Relaxed structures from a DFT study of Pb on Ga's site in ZnInGaO4 (R3m)

They can include metastable forms and reference structures, such as a clean host or a free molecule. Learned potentials proposed many of the starting structures, and made any amorphous part.

A periodic cell (Ga8In9O36PbZn9, charge -1), relaxed in DD-RSH-CAM:
63
Lattice="-4.966 -8.6013 0 4.966 -8.6013 0 -1.6553 -4.7785 8.5883" pbc="T T T"
O 1.651 -12.425 0.019
Zn -4.965 -8.604 0.006
O -0.026 -15.289 0.543
O -1.689 -12.451 0.543
O 0.003 -9.52 0.544
O 3.294 -9.539 0.543
O -1.634 -6.696 0.532
O 0.014 -3.845 0.531
O -3.3 -9.567 0.575
O 1.657 -6.694 0.557
Pb 1.661 -12.422 2.408
O 0.004 -17.205 2.476
Ga -0.027 -15.346 2.546
O 1.658 -14.665 2.521
O -1.659 -14.345 2.516
Ga -1.714 -12.43 2.52
O -3.311 -11.467 2.529
O -0.287 -11.306 2.477
O 3.608 -11.302 2.521
Ga -3.315 -9.558 2.539
Ga -0.027 -9.507 2.521
Ga 3.344 -9.506 2.547
O -1.66 -8.604 2.527
O 1.659 -8.597 2.518
Ga -1.62 -6.738 2.521
Ga 1.654 -6.692 2.518
O 0.009 -5.742 2.472
Ga 0.06 -3.834 2.521
O -1.651 -18.121 4.512
O -3.326 -15.284 4.454
O -0.031 -15.315 4.509
O -4.951 -12.481 4.478
O -1.658 -12.452 4.485
O -3.327 -9.551 4.48
O 0.019 -9.546 4.486
O -1.603 -6.679 4.478
O 1.657 -12.427 4.677
In -1.667 -14.337 5.534
In -3.309 -11.487 5.5
In -1.642 -8.597 5.5
In 1.648 -8.592 5.534
In 1.661 -14.347 5.555
In -0.008 -11.467 5.587
In 3.323 -11.473 5.554
In 0.006 -5.74 5.566
In -0.014 -17.193 5.67
O -4.955 -10.577 6.535
O -3.249 -7.625 6.537
O -1.73 -16.206 6.566
O -3.312 -13.38 6.592
O -0.032 -13.396 6.602
O -1.665 -10.509 6.566
O 1.652 -10.48 6.601
O -0.003 -7.646 6.591
O -1.626 -4.798 6.622
Zn -1.723 -16.212 8.541
Zn -4.971 -10.578 8.519
Zn -3.258 -7.612 8.521
Zn -3.315 -13.379 8.564
Zn -0.002 -13.38 8.562
Zn -1.653 -10.518 8.553
Zn 1.652 -10.517 8.562
Zn -0.005 -7.648 8.563

A periodic cell (Ga8In9O36PbZn9, net moment 1 μB), relaxed in DD-RSH-CAM:
63
Lattice="-4.966 -8.6013 0 4.966 -8.6013 0 -1.6553 -4.7785 8.5883" pbc="T T T"
Zn -4.964 -8.605 0.007
O 1.652 -12.426 0.29
O -0.025 -15.293 0.553
O -1.681 -12.44 0.558
O -3.303 -9.565 0.581
O -0.003 -9.531 0.558
O 3.297 -9.538 0.553
O -1.633 -6.701 0.553
O 1.652 -6.691 0.571
O 0.018 -3.842 0.554
O 0.003 -17.205 2.501
Ga -0.033 -15.337 2.54
O 1.656 -14.573 2.487
O -1.659 -14.341 2.519
Ga -1.709 -12.432 2.53
Pb 1.658 -12.426 2.485
O -3.311 -11.468 2.537
O -0.2 -11.356 2.477
O 3.519 -11.352 2.487
Ga -3.311 -9.559 2.536
Ga -0.022 -9.51 2.53
Ga 3.333 -9.508 2.54
O -1.659 -8.604 2.535
O 1.656 -8.598 2.518
Ga -1.62 -6.735 2.532
Ga 1.653 -6.691 2.528
O 0.005 -5.74 2.504
Ga 0.056 -3.835 2.533
O -1.659 -18.149 4.496
O -3.317 -15.29 4.468
O -0.011 -15.296 4.495
O -4.969 -12.449 4.487
O -1.652 -12.439 4.488
O -3.319 -9.555 4.475
O 0.012 -9.557 4.487
O -1.638 -6.679 4.486
O 1.656 -12.427 4.638
In -1.661 -14.336 5.533
In -3.31 -11.474 5.514
In -1.652 -8.601 5.514
In 1.65 -8.6 5.533
In -0.001 -5.738 5.547
In -0.004 -17.202 5.575
In 1.656 -14.356 5.591
In -0.02 -11.459 5.601
In 3.325 -11.462 5.592
O -1.685 -16.232 6.571
O -3.316 -13.379 6.585
O -0.021 -13.388 6.607
O -4.955 -10.534 6.57
O -1.669 -10.506 6.583
O 1.65 -10.492 6.608
O -3.288 -7.647 6.572
O -0.004 -7.645 6.587
O -1.639 -4.789 6.62
Zn -1.73 -16.208 8.54
Zn -4.965 -10.591 8.542
Zn -3.244 -7.612 8.543
Zn -3.315 -13.381 8.561
Zn -0.007 -13.375 8.578
Zn -1.654 -10.517 8.567
Zn 1.645 -10.514 8.578
Zn -0.004 -7.647 8.562
